Relaxed structures: YBiV2O8

Films of YBiV2O8 with (100) faces were cut to different thicknesses. Each has the bulk's composition, and bare surfaces. The in-plane lattice was held at the bulk's, and all atoms relaxed.

YBiV2O8 (I-4m2), relaxed in r2SCAN+rVV10:
{"group": "I-4m2", "cell": {"a": 7.19, "c": 6.353}, "sites": [["Bi", "2d", 0, 0.5, 0.75], ["O", "8i", 0, 0.18, 0.675], ["O", "8i", 0, 0.3142, 0.0815], ["V", "2b", 0, 0, 0.5], ["V", "2c", 0, 0.5, 0.25], ["Y", "2a", 0, 0, 0]]}

The (100) surface of YBiV2O8 (I-4m2), 3.6 Å film, relaxed in HSE06:
12
Lattice="7.2209 0 0 0 6.3352 0 0 0 15.679" pbc="T T F"
O 0 0.489 6.542
O 3.61 1.123 6.591
V 3.61 0.009 7.84
V 0 1.613 7.84
O 1.355 2.634 7.84
O 5.866 2.634 7.84
Y 3.61 2.98 7.84
Bi 0 5.079 7.84
O 2.322 5.168 7.84
O 4.899 5.168 7.84
O 0 0.489 9.137
O 3.61 1.123 9.088

The (100) surface of YBiV2O8 (I-4m2), 3.6 Å film, relaxed in PBEsol:
12
Lattice="7.2095 0 0 0 6.3206 0 0 0 15.679" pbc="T T F"
O 0 0.468 6.528
O 3.605 1.153 6.584
V 3.605 0.023 7.84
V 0 1.587 7.84
O 1.357 2.641 7.84
O 5.853 2.641 7.84
Y 3.605 2.993 7.84
Bi 0 5.016 7.84
O 2.317 5.151 7.84
O 4.893 5.151 7.84
O 3.605 1.153 9.095
O 0 0.468 9.151

The (100) surface of YBiV2O8 (I-4m2), 3.6 Å film, relaxed in r2SCAN:
12
Lattice="7.2192 0 0 0 6.3618 0 0 0 15.679" pbc="T T F"
O 0 0.478 6.533
O 3.61 1.143 6.582
V 3.61 0.019 7.84
V 0 1.607 7.84
O 1.36 2.646 7.84
O 5.859 2.646 7.84
Y 3.61 3.006 7.84
Bi 0 5.082 7.84
O 2.317 5.191 7.84
O 4.902 5.191 7.84
O 0 0.478 9.146
O 3.61 1.143 9.097

The (100) surface of YBiV2O8 (I-4m2), 3.6 Å film, relaxed in r2SCAN+rVV10:
12
Lattice="7.1898 0 0 0 6.3527 0 0 0 15.679" pbc="T T F"
O 0 0.47 6.533
O 3.595 1.148 6.582
V 3.595 0.027 7.84
V 0 1.597 7.84
O 1.356 2.642 7.84
O 5.834 2.642 7.84
Y 3.595 3.014 7.84
Bi 0 5.062 7.84
O 2.307 5.184 7.84
O 4.883 5.184 7.84
O 0 0.47 9.146
O 3.595 1.148 9.097

The (100) surface of YBiV2O8 (I-4m2), 7.2 Å film, relaxed in HSE06:
24
Lattice="7.2209 0 0 0 6.3352 0 0 0 19.2837" pbc="T T F"
O 0 0.607 6.459
O 3.61 1.123 6.724
V 0 1.6 7.739
O 1.347 2.672 7.763
O 5.874 2.672 7.763
V 3.61 0 7.911
Bi 0 4.795 7.863
O 2.331 5.196 7.862
O 4.889 5.196 7.862
Y 3.61 3.121 8.035
O 0 0.424 9.061
O 3.61 1.102 9.277
O 0 4.27 10.007
O 3.61 3.591 10.223
Y 0 6.289 11.249
Bi 3.61 1.627 11.421
O 1.279 2.028 11.422
O 5.942 2.028 11.422
V 0 3.168 11.372
V 3.61 4.767 11.545
O 2.264 5.84 11.521
O 4.957 5.84 11.521
O 0 4.291 12.559
O 3.61 3.775 12.825

The (100) surface of YBiV2O8 (I-4m2), 7.2 Å film, relaxed in PBEsol:
24
Lattice="7.2095 0 0 0 6.3206 0 0 0 19.2837" pbc="T T F"
O 0 0.546 6.476
O 3.605 1.161 6.7
V 0 1.586 7.753
O 1.353 2.668 7.752
O 5.857 2.668 7.752
O 2.321 5.177 7.839
O 4.888 5.177 7.839
V 3.605 0.012 7.891
Bi 0 4.786 7.851
Y 3.605 3.121 8.012
O 0 0.432 9.095
O 3.605 1.11 9.26
O 0 4.271 10.024
O 3.605 3.592 10.189
Y 0 6.281 11.272
Bi 3.605 1.625 11.432
O 1.283 2.017 11.445
O 5.926 2.017 11.445
V 0 3.172 11.392
V 3.605 4.746 11.531
O 2.252 5.828 11.531
O 4.957 5.828 11.531
O 0 4.321 12.584
O 3.605 3.706 12.808

The (100) surface of YBiV2O8 (I-4m2), 7.2 Å film, relaxed in r2SCAN:
24
Lattice="7.2192 0 0 0 6.3618 0 0 0 19.2837" pbc="T T F"
O 0 0.593 6.448
O 3.61 1.136 6.728
V 0 1.604 7.738
O 1.354 2.683 7.759
O 5.865 2.683 7.759
Bi 0 4.822 7.838
V 3.61 0.004 7.928
O 2.323 5.216 7.878
O 4.896 5.216 7.878
Y 3.61 3.135 8.033
O 0 0.423 9.063
O 3.61 1.114 9.295
O 0 4.295 9.989
O 3.61 3.604 10.221
Y 0 6.316 11.25
Bi 3.61 1.641 11.446
O 1.287 2.035 11.406
O 5.932 2.035 11.406
V 0 3.185 11.356
V 3.61 4.784 11.546
O 2.255 5.864 11.525
O 4.964 5.864 11.525
O 0 4.317 12.556
O 3.61 3.774 12.835

The (100) surface of YBiV2O8 (I-4m2), 7.2 Å film, relaxed in r2SCAN+rVV10:
24
Lattice="7.1898 0 0 0 6.3527 0 0 0 19.2837" pbc="T T F"
O 0 0.592 6.445
O 3.595 1.132 6.743
V 0 1.6 7.736
O 1.352 2.681 7.761
O 5.838 2.681 7.761
Bi 0 4.811 7.827
V 3.595 0.006 7.948
O 2.31 5.207 7.901
O 4.88 5.207 7.901
Y 3.595 3.133 8.046
O 0 0.42 9.057
O 3.595 1.117 9.31
O 0 4.293 9.974
O 3.595 3.597 10.227
Y 0 6.31 11.238
V 0 3.182 11.336
O 1.285 2.031 11.383
O 5.905 2.031 11.383
Bi 3.595 1.635 11.457
V 3.595 4.776 11.548
O 2.243 5.857 11.523
O 4.947 5.857 11.523
O 0 4.308 12.54
O 3.595 3.768 12.839

The (100) surface of YBiV2O8 (I-4m2), 10.8 Å film, relaxed in HSE06:
36
Lattice="7.2209 0 0 0 6.3352 0 0 0 22.8884" pbc="T T F"
O 0 0.567 6.573
O 3.61 1.173 6.601
O 2.325 5.201 7.729
O 4.896 5.201 7.729
V 3.61 0.015 7.769
V 0 1.61 7.838
O 1.345 2.661 7.836
O 5.876 2.661 7.836
Y 3.61 3.111 7.937
Bi 0 4.889 7.912
O 3.61 1.059 9.142
O 0 0.438 9.173
O 3.61 3.671 10.124
O 0 4.27 10.145
Y 0 0.001 11.444
Bi 3.61 1.514 11.444
O 1.281 2.066 11.444
O 5.94 2.066 11.444
V 0 3.164 11.444
V 3.61 4.734 11.444
O 2.283 5.798 11.444
O 4.938 5.798 11.444
O 0 4.27 12.743
O 3.61 3.671 12.764
O 0 0.438 13.715
O 3.61 1.059 13.747
Y 3.61 3.111 14.951
Bi 0 4.889 14.976
V 3.61 0.015 15.119
V 0 1.61 15.05
O 1.345 2.661 15.052
O 5.876 2.661 15.052
O 2.325 5.201 15.159
O 4.896 5.201 15.159
O 0 0.567 16.315
O 3.61 1.173 16.287

The (100) surface of YBiV2O8 (I-4m2), 10.8 Å film, relaxed in PBEsol:
36
Lattice="7.2095 0 0 0 6.3206 0 0 0 22.8884" pbc="T T F"
O 0 0.535 6.569
O 3.605 1.205 6.596
O 2.318 5.18 7.726
O 4.892 5.18 7.726
V 3.605 0.024 7.768
V 0 1.595 7.844
O 1.349 2.669 7.83
O 5.86 2.669 7.83
Y 3.605 3.115 7.933
Bi 0 4.848 7.908
O 3.605 1.073 9.147
O 0 0.445 9.192
O 3.605 3.647 10.115
O 0 4.271 10.142
Bi 3.605 1.522 11.444
O 1.289 2.043 11.444
O 5.921 2.043 11.444
V 0 3.153 11.444
V 3.605 4.722 11.444
O 2.264 5.788 11.444
O 4.946 5.788 11.444
Y 0 6.319 11.444
O 0 4.271 12.747
O 3.605 3.647 12.773
O 0 0.445 13.697
O 3.605 1.073 13.742
V 0 1.595 15.045
Y 3.605 3.115 14.955
Bi 0 4.848 14.981
V 3.605 0.024 15.12
O 1.349 2.669 15.058
O 5.86 2.669 15.058
O 2.318 5.18 15.163
O 4.892 5.18 15.163
O 0 0.535 16.32
O 3.605 1.205 16.293

The (100) surface of YBiV2O8 (I-4m2), 10.8 Å film, relaxed in r2SCAN:
36
Lattice="7.2192 0 0 0 6.3618 0 0 0 22.8884" pbc="T T F"
O 0 0.561 6.566
O 3.61 1.19 6.594
O 2.319 5.221 7.733
O 4.901 5.221 7.733
V 3.61 0.02 7.772
V 0 1.61 7.844
O 1.351 2.676 7.844
O 5.868 2.676 7.844
Y 3.61 3.131 7.931
Bi 0 4.895 7.907
O 3.61 1.071 9.15
O 0 0.435 9.182
O 3.61 3.681 10.117
O 0 4.292 10.137
Bi 3.61 1.529 11.444
O 1.289 2.069 11.444
O 5.93 2.069 11.444
V 0 3.177 11.444
V 3.61 4.756 11.444
O 2.272 5.825 11.444
O 4.948 5.825 11.444
Y 0 6.361 11.444
O 3.61 3.681 12.771
O 0 4.292 12.752
O 0 0.435 13.707
O 3.61 1.071 13.739
V 0 1.61 15.044
O 1.351 2.676 15.045
O 5.868 2.676 15.045
Y 3.61 3.131 14.958
Bi 0 4.895 14.982
V 3.61 0.02 15.117
O 2.319 5.221 15.156
O 4.901 5.221 15.156
O 0 0.561 16.323
O 3.61 1.19 16.295

The (100) surface of YBiV2O8 (I-4m2), 10.8 Å film, relaxed in r2SCAN+rVV10:
36
Lattice="7.1898 0 0 0 6.3527 0 0 0 22.8884" pbc="T T F"
O 0 0.561 6.578
O 3.595 1.191 6.604
O 2.306 5.214 7.748
O 4.883 5.214 7.748
V 3.595 0.024 7.784
V 0 1.603 7.859
O 1.348 2.673 7.863
O 5.842 2.673 7.863
Y 3.595 3.132 7.939
Bi 0 4.879 7.916
O 0 0.429 9.192
O 3.595 1.073 9.16
O 3.595 3.674 10.119
O 0 4.285 10.137
Bi 3.595 1.531 11.444
O 1.288 2.065 11.444
O 5.902 2.065 11.444
V 0 3.172 11.444
V 3.595 4.75 11.444
O 2.258 5.818 11.444
O 4.932 5.818 11.444
Y 0 6.35 11.444
O 3.595 3.674 12.769
O 0 4.285 12.752
O 0 0.429 13.697
O 3.595 1.073 13.729
Y 3.595 3.132 14.95
V 0 1.603 15.029
O 1.348 2.673 15.025
O 5.842 2.673 15.025
Bi 0 4.879 14.973
V 3.595 0.024 15.105
O 2.306 5.214 15.14
O 4.883 5.214 15.14
O 0 0.561 16.311
O 3.595 1.191 16.285
